Monoclinic Zn2SiF8 from first principles

The starting structure is a calculated one from the Alexandria database (agm003514298).

Method
The geometry is from HSE06 (our DFT code, 420 eV cutoff) under symmetry constraints. Single-point runs followed with mBEEF (VASP). Values from r2SCAN (our DFT code) and the machine-learned potential PET-MAD-S 1.6 follow a separate relaxation.

Computing times, on virtual CPUs of a shared Intel Xeon server
Method | k-points | One run
HSE06 (our DFT code) | 5×5×6 | 1.9 min on 2 CPUs
HSE06 (VASP) | 3×3×4 | not given
r2SCAN (our DFT code) | 5×5×6 | 56 s on 1 CPU
mBEEF (VASP) | 5×5×6 | not given
r2SCAN+D3(BJ) (our DFT code) | 5×5×6 | 40 s on 1 CPU
HISS (our DFT code) | 3×3×3 | 59 s on 1 CPU
PET-MAD-S 1.6 | n/a | under 1 s on 1 CPU
One run is the wall time to compute the 11-atom cell from scratch, at fixed geometry with those k-points, plus any analysis of its bands, orbitals and charges, which differs between methods. Semilocal runs correct the energies, forces and stresses of HSE06 (VASP) for a coarse k-mesh, and a single run's time leaves them out.

mBEEF is a meta-GGA that was fitted to molecules, solids and adsorption together. mBEEF typically makes a semiconductor's gap 0.5 eV too narrow.

Structure
data_Zn2SiF8
_symmetry_space_group_name_H-M 'C2/m'
_symmetry_Int_Tables_number 12
_cell_length_a 8.798
_cell_length_b 6.511
_cell_length_c 4.25
_cell_angle_alpha 90
_cell_angle_beta 90.2
_cell_angle_gamma 90
loop_
_atom_site_label
_atom_site_fract_x
_atom_site_fract_y
_atom_site_fract_z
F1 0.1511 0 0.2512
F2 0.6018 0 0.2615
F3 0.4106 0.3169 0.2103
Si1 0 0 0
Zn1 0.3748 0 0.2464

Zn has 6 F at 1.97 to 2.17 Å; Si has 6 F at 1.69 to 1.70 Å.

Properties
Band gap (eV): HSE06 gives 7.13, r2SCAN gives 5.48, mBEEF gives 5.59
Formation energy (eV/atom): HSE06 gives −2.806, r2SCAN gives −2.906, PET-MAD-S 1.6 gives −2.929
Volume per atom (Å³): HSE06 gives 11.07, r2SCAN gives 10.78, PET-MAD-S 1.6 gives 10.77
Bulk modulus (GPa): PET-MAD-S 1.6 gives 79
Harmonic-mean electron mass (m_e): r2SCAN gives 0.524
Shear modulus (GPa): PET-MAD-S 1.6 gives 28
Debye temperature from elasticity (K): PET-MAD-S 1.6 gives 387

In HSE06 the gap is indirect; the conduction edge is mainly Zn s and F s.

Stability
At 0 K, PBEsol in our DFT code finds no imaginary vibration at the zone centre.